Relaxed structures: VIr3

In VIr3, a fraction x of the Ir atoms was replaced by Rh. Every composition used one cell of 8 atoms with 6 of these sites, and the atoms and the lattice relaxed.

VIr2Rh (P4/mmm), relaxed in PBEsol (our DFT code):
{"group": "P4/mmm", "cell": {"a": 3.79, "c": 3.763}, "sites": [["Ir", "2e", 0, 0.5, 0.5], ["Rh", "1c", 0.5, 0.5, 0], ["V", "1a", 0, 0, 0]]}

VIr2Rh (P4/mmm), relaxed in HSE06 (our DFT code):
{"group": "P4/mmm", "cell": {"a": 3.793, "c": 3.744}, "sites": [["Ir", "2e", 0, 0.5, 0.5], ["Rh", "1c", 0.5, 0.5, 0], ["V", "1a", 0, 0, 0]]}

VIrRh2 (P4/mmm), relaxed in SG4 (VASP):
{"group": "P4/mmm", "cell": {"a": 3.756, "c": 3.795}, "sites": [["Ir", "1c", 0.5, 0.5, 0], ["Rh", "2e", 0, 0.5, 0.5], ["V", "1a", 0, 0, 0]]}

VIrRh2 (P4/mmm), relaxed in HSE06 (our DFT code):
{"group": "P4/mmm", "cell": {"a": 3.746, "c": 3.799}, "sites": [["Ir", "1c", 0.5, 0.5, 0], ["Rh", "2e", 0, 0.5, 0.5], ["V", "1a", 0, 0, 0]]}

V2IrRh5 (I4/mmm), relaxed in PBEsol (our DFT code):
{"group": "I4/mmm", "cell": {"a": 5.31, "c": 7.55}, "sites": [["Ir", "2b", 0, 0, 0.5], ["Rh", "2a", 0, 0, 0], ["Rh", "8f", 0.25, 0.25, 0.25], ["V", "4c", 0, 0.5, 0]]}

V2IrRh5 (I4/mmm), relaxed in HSE06 (our DFT code):
{"group": "I4/mmm", "cell": {"a": 5.301, "c": 7.555}, "sites": [["Ir", "2b", 0, 0, 0.5], ["Rh", "2a", 0, 0, 0], ["Rh", "8f", 0.25, 0.25, 0.25], ["V", "4c", 0, 0.5, 0]]}

VRh3 (Pm-3m), relaxed in SG4 (VASP):
{"group": "Pm-3m", "cell": {"a": 3.757}, "sites": [["Rh", "3c", 0, 0.5, 0.5], ["V", "1a", 0, 0, 0]]}
